Hexagonal CsBeAs from first principles

This crystal was modelled from NaBeAs (P-6m2) by replacing Na by Cs.

How was it computed?
r2SCAN: meta-GGA DFT (VASP), gave the structure
HSE06: hybrid DFT (VASP), at the r2SCAN geometry

Computing times, on virtual CPUs of a shared Intel Xeon server
Method | k-points | One run
r2SCAN (VASP) | 8×8×6 | not given
MS2 (GPAW) | 8×8×6 | 62 s on 2 CPUs
revPBE0 (VASP) | 5×5×3 | not given
HSE06 (VASP) | 5×5×3 | not given
One run is the wall time to compute the 3-atom cell from scratch, at fixed geometry with those k-points, plus any analysis of its bands, orbitals and charges, which differs between methods.

The cell's proportions changed by 25% as it relaxed. A mobility here is the drift mobility that phonons alone allow, with no impurities, defects or alloy disorder; a Hall mobility can be 0.6 to 2 times that. It is from the Boltzmann equation at the r2SCAN geometry, with bands fitted to a separate HSE06 run and spin–orbit coupling added. The phonons and couplings are PBEsol's, as the program for them takes no meta-GGA. The phonons are adjusted to match the speeds of sound and zone-centre vibrations of r2SCAN (VASP), and PBEsol's permittivity is lowered by a rule tuned to measured ones. In tests with r2SCAN the mobility was 0.7 to 1.2 times the highest measured one for the purest crystals (Si, Ge, GaAs and InP). Across 33 crystals this ratio was typically 1.3, as it was with PBEsol, and between 0.8 and 5 in four cases out of five. A change of under about 10% can be numerical. For electrons, two kinds of valley lie so close in energy that HSE06's usual error could change the mobility greatly.

What does the calculation predict?
Property | Method and value
Band gap (eV) | r2SCAN gives 1.05, HSE06 gives 1.41
Formation energy (eV/atom) | r2SCAN gives −0.463
Volume per atom (Å³) | r2SCAN gives 26.47
Electron mobility at 300 K (mean over directions), in cm²/(V s) | r2SCAN gives 88.7

In r2SCAN the gap is indirect; the valence edge is mainly As p and Be p; the conduction edge is mainly Be p and Cs d. revPBE0 typically makes a semiconductor's gap 0.6 eV too wide. The hybrid revPBE0 in the program VASP disagrees on the band gap, giving 2.12 eV. LDA in the program ABINIT disagrees on the band gap, giving 0.59 eV.

What is known of its stability?
At 0 K, r2SCAN finds no imaginary vibration at the zone centre.

Where are the atoms?
{"space_group": "P-6m2 (No. 187)", "abc_angstrom": [3.919, 3.919, 5.969], "angles": [90, 90, 120], "sites": [["Be", "1d", 0.3333, 0.6667, 0.5], ["Cs", "1a", 0, 0, 0], ["As", "1f", 0.6667, 0.3333, 0.5]]}